Relaxed structures: Ca5InGa2

The amount of Zn in Ca5InGa2 was varied, by putting it in place of one Ga atom in cells of 32 and 16 atoms. In each cell the atoms and the lattice relaxed.

Ca5InGa2 (I4/mcm), relaxed in PBEsol:
{"group": "I4/mcm", "cell": {"a": 7.973, "c": 14.769}, "sites": [["Ca", "4c", 0, 0, 0], ["Ca", "16l", 0.1771, 0.3229, 0.3591], ["Ga", "8h", 0.1103, 0.3897, 0], ["In", "4a", 0, 0, 0.25]]}

Ca5InGa2 (I4/mcm), relaxed in r2SCAN+D3(BJ):
{"group": "I4/mcm", "cell": {"a": 8.005, "c": 14.85}, "sites": [["Ca", "4c", 0, 0, 0], ["Ca", "16l", 0.1791, 0.3209, 0.3597], ["Ga", "8h", 0.1084, 0.3916, 0], ["In", "4a", 0, 0, 0.25]]}

Ca5InGa2 (I4/mcm), relaxed in HSE06:
{"group": "I4/mcm", "cell": {"a": 8.121, "c": 15.08}, "sites": [["Ca", "4c", 0, 0, 0], ["Ca", "16l", 0.1797, 0.3203, 0.3598], ["Ga", "8h", 0.1076, 0.3924, 0], ["In", "4a", 0, 0, 0.25]]}

Ca5InGa2 (I4/mcm), relaxed in HSE12s:
{"group": "I4/mcm", "cell": {"a": 8.148, "c": 15.109}, "sites": [["Ca", "4c", 0, 0, 0], ["Ca", "16l", 0.1794, 0.3206, 0.3599], ["Ga", "8h", 0.1077, 0.3923, 0], ["In", "4a", 0, 0, 0.25]]}

Zn substituting for Ga in Ca5InGa2 (I4/mcm), 12.5% Zn, relaxed in r2SCAN:
{"group": "Cmm2", "cell": {"a": 11.402, "b": 14.908, "c": 11.444}, "sites": [["Ca", "4d", 0.2487, 0.5, 0.5011], ["Ca", "4d", 0.2491, 0, 0.0014], ["Ca", "4e", 0, 0.1396, 0.5704], ["Ca", "4e", 0, 0.1397, 0.929], ["Ca", "4e", 0, 0.3597, 0.0736], ["Ca", "4e", 0, 0.3611, 0.4312], ["Ca", "8f", 0.1793, 0.3603, 0.7475], ["Ca", "8f", 0.1797, 0.1397, 0.2509], ["Ga", "2a", 0, 0, 0.1424], ["Ga", "2a", 0, 0, 0.3579], ["Ga", "2b", 0, 0.5, 0.6411], ["Ga", "4d", 0.1085, 0.5, 0.2502], ["Ga", "4d", 0.1088, 0, 0.7502], ["In", "4c", 0.25, 0.25, 0.4984], ["In", "4c", 0.25, 0.25, 0.9994], ["Zn", "2b", 0, 0.5, 0.8554]]}

Zn substituting for Ga in Ca5InGa2 (I4/mcm), 12.5% Zn, relaxed in PBEsol:
{"group": "Cmm2", "cell": {"a": 11.276, "b": 14.705, "c": 11.312}, "sites": [["Ca", "4d", 0.2489, 0, 0.0015], ["Ca", "4d", 0.2495, 0.5, 0.5007], ["Ca", "4e", 0, 0.1408, 0.9265], ["Ca", "4e", 0, 0.1409, 0.5734], ["Ca", "4e", 0, 0.358, 0.0767], ["Ca", "4e", 0, 0.3595, 0.4277], ["Ca", "8f", 0.1768, 0.141, 0.2506], ["Ca", "8f", 0.1769, 0.359, 0.7477], ["Ga", "2a", 0, 0, 0.14], ["Ga", "2a", 0, 0, 0.3604], ["Ga", "2b", 0, 0.5, 0.6383], ["Ga", "4d", 0.1112, 0.5, 0.2502], ["Ga", "4d", 0.1113, 0, 0.7503], ["In", "4c", 0.25, 0.25, 0.4987], ["In", "4c", 0.25, 0.25, 0.9992], ["Zn", "2b", 0, 0.5, 0.8584]]}

Zn substituting for Ga in Ca5InGa2 (I4/mcm), 12.5% Zn, relaxed in r2SCAN+D3(BJ):
{"group": "Cmm2", "cell": {"a": 11.33, "b": 14.771, "c": 11.367}, "sites": [["Ca", "4d", 0.2489, 0.5, 0.5011], ["Ca", "4d", 0.2491, 0, 0.0014], ["Ca", "4e", 0, 0.1403, 0.571], ["Ca", "4e", 0, 0.1403, 0.9285], ["Ca", "4e", 0, 0.3589, 0.0742], ["Ca", "4e", 0, 0.3604, 0.4305], ["Ca", "8f", 0.1789, 0.3597, 0.7475], ["Ca", "8f", 0.1792, 0.1404, 0.2508], ["Ga", "2a", 0, 0, 0.142], ["Ga", "2a", 0, 0, 0.3583], ["Ga", "2b", 0, 0.5, 0.6406], ["Ga", "4d", 0.1089, 0.5, 0.2501], ["Ga", "4d", 0.1092, 0, 0.7503], ["In", "4c", 0.25, 0.25, 0.4984], ["In", "4c", 0.25, 0.25, 0.9993], ["Zn", "2b", 0, 0.5, 0.856]]}

Zn substituting for Ga in Ca5InGa2 (I4/mcm), 12.5% Zn, relaxed in HSE06:
{"group": "Cmm2", "cell": {"a": 11.498, "b": 14.995, "c": 11.555}, "sites": [["Ca", "4d", 0.2482, 0.5, 0.5014], ["Ca", "4d", 0.2493, 0, 0.0014], ["Ca", "4e", 0, 0.1401, 0.57], ["Ca", "4e", 0, 0.1402, 0.929], ["Ca", "4e", 0, 0.3592, 0.0741], ["Ca", "4e", 0, 0.3611, 0.4323], ["Ca", "8f", 0.1791, 0.3601, 0.7467], ["Ca", "8f", 0.1801, 0.1401, 0.251], ["Ga", "2a", 0, 0, 0.1431], ["Ga", "2a", 0, 0, 0.357], ["Ga", "2b", 0, 0.5, 0.6415], ["Ga", "4d", 0.1077, 0.5, 0.2506], ["Ga", "4d", 0.1081, 0, 0.75], ["In", "4c", 0.25, 0.25, 0.4979], ["In", "4c", 0.25, 0.25, 0.9992], ["Zn", "2b", 0, 0.5, 0.8559]]}

Zn substituting for Ga in Ca5InGa2 (I4/mcm), 12.5% Zn, relaxed in HSE12s:
{"group": "Cmm2", "cell": {"a": 11.535, "b": 15.032, "c": 11.593}, "sites": [["Ca", "4d", 0.2485, 0.5, 0.5012], ["Ca", "4d", 0.2489, 0, 0.0017], ["Ca", "4e", 0, 0.14, 0.5706], ["Ca", "4e", 0, 0.1403, 0.9284], ["Ca", "4e", 0, 0.3589, 0.0751], ["Ca", "4e", 0, 0.3609, 0.4313], ["Ca", "8f", 0.1789, 0.36, 0.7467], ["Ca", "8f", 0.1795, 0.14, 0.251], ["Ga", "2a", 0, 0, 0.1429], ["Ga", "2a", 0, 0, 0.3573], ["Ga", "2b", 0, 0.5, 0.6407], ["Ga", "4d", 0.1081, 0.5, 0.2505], ["Ga", "4d", 0.1084, 0, 0.7501], ["In", "4c", 0.25, 0.25, 0.498], ["In", "4c", 0.25, 0.25, 0.9991], ["Zn", "2b", 0, 0.5, 0.8564]]}

Zn substituting for Ga in Ca5InGa2 (I4/mcm), 25% Zn, relaxed in r2SCAN:
{"group": "Fmm2", "cell": {"a": 11.415, "b": 14.873, "c": 11.459}, "sites": [["Ca", "8c", 0, 0.1393, 0.6804], ["Ca", "8c", 0, 0.1405, 0.3237], ["Ca", "8d", 0.2477, 0, 0.7525], ["Ca", "16e", 0.1793, 0.1397, 0.9984], ["Ga", "4a", 0, 0, 0.8911], ["Ga", "8d", 0.109, 0, 0.5005], ["In", "8b", 0.25, 0.25, 0.2476], ["Zn", "4a", 0, 0, 0.1059]]}

Zn substituting for Ga in Ca5InGa2 (I4/mcm), 25% Zn, relaxed in PBEsol:
{"group": "Fmm2", "cell": {"a": 11.274, "b": 14.76, "c": 11.267}, "sites": [["Ca", "8c", 0, 0.1411, 0.8229], ["Ca", "8c", 0, 0.1428, 0.1728], ["Ca", "8d", 0.2484, 0, 0.7479], ["Ca", "16e", 0.1766, 0.1414, 0.5018], ["Ga", "4a", 0, 0, 0.6118], ["Ga", "8d", 0.1117, 0, 0.9995], ["In", "8b", 0.25, 0.25, 0.2522], ["Zn", "4a", 0, 0, 0.3906]]}

Zn substituting for Ga in Ca5InGa2 (I4/mcm), 25% Zn, relaxed in r2SCAN+D3(BJ):
{"group": "Fmm2", "cell": {"a": 11.341, "b": 14.738, "c": 11.375}, "sites": [["Ca", "8c", 0, 0.14, 0.6797], ["Ca", "8c", 0, 0.1414, 0.3244], ["Ca", "8d", 0.2479, 0, 0.7525], ["Ca", "16e", 0.1787, 0.1404, 0.9983], ["Ga", "4a", 0, 0, 0.8905], ["Ga", "8d", 0.1096, 0, 0.5006], ["In", "8b", 0.25, 0.25, 0.2476], ["Zn", "4a", 0, 0, 0.1067]]}

Zn substituting for Ga in Ca5InGa2 (I4/mcm), 25% Zn, relaxed in HSE06:
{"group": "Fmm2", "cell": {"a": 11.516, "b": 14.89, "c": 11.623}, "sites": [["Ca", "8c", 0, 0.1391, 0.6817], ["Ca", "8c", 0, 0.1407, 0.3235], ["Ca", "8d", 0.2475, 0, 0.7528], ["Ca", "16e", 0.1792, 0.1397, 0.9978], ["Ga", "4a", 0, 0, 0.8917], ["Ga", "8d", 0.1079, 0, 0.5008], ["In", "8b", 0.25, 0.25, 0.2468], ["Zn", "4a", 0, 0, 0.1061]]}

Zn substituting for Ga in Ca5InGa2 (I4/mcm), 25% Zn, relaxed in HSE12s:
{"group": "Fmm2", "cell": {"a": 11.549, "b": 14.978, "c": 11.624}, "sites": [["Ca", "8c", 0, 0.1398, 0.6802], ["Ca", "8c", 0, 0.1415, 0.3253], ["Ca", "8d", 0.2473, 0, 0.7527], ["Ca", "16e", 0.1789, 0.1401, 0.9976], ["Ga", "4a", 0, 0, 0.8908], ["Ga", "8d", 0.1085, 0, 0.5008], ["In", "8b", 0.25, 0.25, 0.2468], ["Zn", "4a", 0, 0, 0.1069]]}
